Computed properties of Hf6ZrNbN8 (C2)

Hf6ZrNbN8 was modelled from Hf3NbN4 (Pmmm; itself made from HfN by substitution) by rearranging the Nb and Hf atoms into a pattern of space group C2/c, then replacing 50% of the Nb by Zr in an ordered pattern.

The geometry is from r2SCAN (VASP, 520 eV cutoff) under symmetry constraints. Values from the machine-learned potential PET-OMat-S follow a separate relaxation.

Computing times, on virtual CPUs of a shared Intel Xeon server
Method | k-points | One run
r2SCAN (VASP) | 7×7×7 | 4.5 min on 16 CPUs
OFR2 (VASP) | 7×7×7 | 5.3 min on 8 CPUs
PET-OMat-S | n/a | under 1 s on 1 CPU
One run is the wall time to compute the 16-atom cell from scratch, at fixed geometry with those k-points, plus any analysis of its bands, orbitals and charges, which differs between methods.

The density of states is a broadened average over interpolated bands, and can be 20% or more from the value at the Fermi level itself. The k-mesh alone can make changes of about 3% in the density of states, so its trend here is hardly resolved.

The crystal is monoclinic, C2 (No. 5), with a = 6.405 Å, b = 12.716 Å, c = 5.519 Å, β = 125.2°. Its sites are N 4c (0.262, 0.3798, 0.510), 4c (0.265, 0.2495, 0.008), 4c (0.255, 0.1254, 0.501), 4c (0.259, 0.5052, 0.001); Zr 2b (0, 0.2545, 1/2); Hf 2b (0, 0.7543, 1/2), 2a (0, 0.8770, 0), 2a (0, 0.1336, 0), 2a (0, 0.6226, 0), 2b (0, 0.0023, 1/2), 2b (0, 0.4993, 1/2); Nb 2a (0, 0.3763, 0).

Method | Formation energy (eV/atom) | Volume per atom (Å³) | Bulk modulus (GPa) | Density of states within 0.4 eV of E_F (states/eV per atom)
r2SCAN | −1.908 | 11.48 | n/a | 0.29
PET-OMat-S | −1.723 | 11.65 | 254 | n/a

It has no band gap in r2SCAN.

At 0 K, PET-OMat-S finds no imaginary vibration in a supercell of 64 atoms.